Crystal record: Mn3PtC (P-4m2)

This crystal was modelled from Mn3PtN (Pm-3m) by replacing N by C.

How was it computed?
The geometry is from r2SCAN (VASP, 520 eV cutoff) under symmetry constraints. Values from PBEsol (VASP) follow a separate relaxation.

Computing times, on virtual CPUs of a shared AMD EPYC server
Method | k-points | One run
r2SCAN (VASP) | 9×9×4 | 3 min on 12 CPUs
PBEsol (VASP) | 9×9×4 | 2.8 min on 4 CPUs
One run is the wall time to compute the 10-atom cell from scratch, at fixed geometry with those k-points, plus any analysis of its bands, orbitals and charges, which differs between methods.

r2SCAN tends to overstate a metal's moments. The formation energy's elemental references include diamond-cubic C and antiferromagnetic fcc Mn. The density of states is a broadened average over interpolated bands, and can be 20% or more from the value at the Fermi level itself. Bulk Mn3PtC was computed with one antiparallel order, which can lower its symmetry. At its relaxed geometry under PBEsol, the parallel order ends about 190 meV per magnetic atom higher, and no other order was tried. That test may not hold for r2SCAN, which finds much larger moments.

What does the calculation predict?
Property | r2SCAN | PBEsol
Formation energy (eV/atom) | −0.365 | −0.169
Volume per atom (Å³) | 12.55 | 11.28
Density of states within 0.4 eV of E_F (states/eV per atom) | 0.42 | 0.74

It has no band gap in r2SCAN, and the states at the Fermi level are mainly Mn d.

Where are the atoms?
Tetragonal, P-4m2 (No. 115), with a = 3.991 Å, c = 3.938 Å
C 1c (1/2, 1/2, 1/2)
Mn 2g (0, 1/2, 0.484), 1b (1/2, 1/2, 0)
Pt 1a (0, 0, 0)